Relaxed structures: V3Mo2Rh

Films of V3Mo2Rh with (110) faces were cut to different thicknesses. Each has the bulk's composition, and bare surfaces. The in-plane lattice was held at the bulk's, and all atoms relaxed.

The (110) surface of V3Mo2Rh (P4/mmm), 4.3 Å film, relaxed in r2SCAN:
12
Lattice="9.1139 0 0 0 4.3064 0 0 0 15.1399" pbc="T T F"
Mo 1.534 0 6.56
Rh 4.557 0 6.646
Mo 7.58 0 6.56
V 0 2.153 6.608
V 2.98 2.153 6.602
V 6.134 2.153 6.602
V 0 0 8.532
V 2.98 0 8.538
V 6.134 0 8.538
Rh 4.557 2.153 8.494
Mo 1.534 2.153 8.58
Mo 7.58 2.153 8.58

The (110) surface of V3Mo2Rh (P4/mmm), 4.3 Å film, relaxed in PBEsol:
12
Lattice="9.0498 0 0 0 4.2799 0 0 0 15.1399" pbc="T T F"
Mo 1.52 0 6.56
Rh 4.525 0 6.646
Mo 7.53 0 6.56
V 0 2.14 6.619
V 2.958 2.14 6.607
V 6.092 2.14 6.607
V 0 0 8.521
V 2.958 0 8.533
V 6.092 0 8.533
Rh 4.525 2.14 8.494
Mo 1.52 2.14 8.58
Mo 7.53 2.14 8.58

The (110) surface of V3Mo2Rh (P4/mmm), 6.4 Å film, relaxed in r2SCAN:
18
Lattice="9.1139 0 0 0 4.3064 0 0 0 17.2799" pbc="T T F"
Mo 1.531 0 6.508
Mo 7.583 0 6.508
V 2.994 2.153 6.55
V 6.119 2.153 6.55
V 0 2.153 6.58
Rh 4.557 0 6.7
V 0 0 8.64
V 2.975 0 8.64
V 6.139 0 8.64
Mo 1.551 2.153 8.64
Rh 4.557 2.153 8.64
Mo 7.563 2.153 8.64
Rh 4.557 0 10.58
V 0 2.153 10.7
V 2.994 2.153 10.73
V 6.119 2.153 10.73
Mo 1.531 0 10.772
Mo 7.583 0 10.772

The (110) surface of V3Mo2Rh (P4/mmm), 6.4 Å film, relaxed in PBEsol:
18
Lattice="9.0498 0 0 0 4.2799 0 0 0 17.2799" pbc="T T F"
Mo 1.516 0 6.516
Mo 7.534 0 6.516
V 0 2.14 6.597
V 2.965 2.14 6.561
V 6.085 2.14 6.561
Rh 4.525 0 6.71
V 0 0 8.64
V 2.952 0 8.64
V 6.098 0 8.64
Mo 1.539 2.14 8.64
Rh 4.525 2.14 8.64
Mo 7.511 2.14 8.64
Rh 4.525 0 10.57
V 0 2.14 10.683
V 2.965 2.14 10.719
V 6.085 2.14 10.719
Mo 1.516 0 10.764
Mo 7.534 0 10.764

The (110) surface of V3Mo2Rh (P4/mmm), 8.6 Å film, relaxed in r2SCAN:
24
Lattice="9.1139 0 0 0 4.3064 0 0 0 19.4198" pbc="T T F"
Mo 1.524 0 6.492
Mo 7.589 0 6.492
V 0 2.153 6.569
V 2.996 2.153 6.571
V 6.117 2.153 6.571
Rh 4.557 0 6.696
V 0 0 8.589
V 2.988 0 8.592
V 6.126 0 8.592
Mo 1.543 2.153 8.619
Mo 7.571 2.153 8.619
Rh 4.557 2.153 8.734
Rh 4.557 0 10.686
Mo 1.543 0 10.8
Mo 7.571 0 10.8
V 0 2.153 10.83
V 2.988 2.153 10.828
V 6.126 2.153 10.828
Rh 4.557 2.153 12.724
V 2.996 0 12.848
V 6.117 0 12.848
V 0 0 12.851
Mo 1.524 2.153 12.928
Mo 7.589 2.153 12.928

The (110) surface of V3Mo2Rh (P4/mmm), 8.6 Å film, relaxed in PBEsol:
24
Lattice="9.0498 0 0 0 4.2799 0 0 0 19.4198" pbc="T T F"
Mo 1.51 0 6.506
Mo 7.54 0 6.506
V 0 2.14 6.592
V 2.98 2.14 6.587
V 6.07 2.14 6.587
Rh 4.525 0 6.707
V 0 0 8.604
V 2.964 0 8.604
V 6.086 0 8.604
Mo 1.53 2.14 8.627
Mo 7.52 2.14 8.627
Rh 4.525 2.14 8.74
Rh 4.525 0 10.68
Mo 1.53 0 10.793
Mo 7.52 0 10.793
V 0 2.14 10.816
V 2.964 2.14 10.816
V 6.086 2.14 10.816
Rh 4.525 2.14 12.713
V 0 0 12.827
V 2.98 0 12.833
V 6.07 0 12.833
Mo 1.51 2.14 12.914
Mo 7.54 2.14 12.914
